Relaxed structures: HfZr3O8

In HfZr3O8, every Zr atom was replaced by Ge or Ta. Each began in the structure of HfZr3O8, and the atoms and the lattice relaxed within its symmetry.

HfTa3O8 (Cmmm), relaxed in PBEsol (Quantum ESPRESSO):
{"group": "Cmmm", "cell": {"a": 7.058, "b": 9.868, "c": 3.509}, "sites": [["Hf", "2d", 0, 0, 0.5], ["O", "4i", 0, 0.1279, 0], ["O", "4i", 0, 0.372, 0], ["O", "8q", 0.2473, 0.3728, 0.5], ["Ta", "2c", 0, 0.5, 0.5], ["Ta", "4e", 0.25, 0.25, 0]]}

HfGe3O8 (Amm2), held on the lattice of HfZr3O8, relaxed in PBEsol (Quantum ESPRESSO):
{"group": "Amm2", "cell": {"a": 3.575, "b": 7.148, "c": 10.332}, "sites": [["Ge", "2b", 0.5, 0, 0.5044], ["Ge", "4d", 0, 0.2419, 0.7531], ["Hf", "2b", 0.5, 0, 0.0003], ["O", "2a", 0, 0, 0.1684], ["O", "2a", 0, 0, 0.4219], ["O", "2a", 0, 0, 0.6742], ["O", "2a", 0, 0, 0.9149], ["O", "4e", 0.5, 0.2319, 0.5771], ["O", "4e", 0.5, 0.242, 0.8278]]}
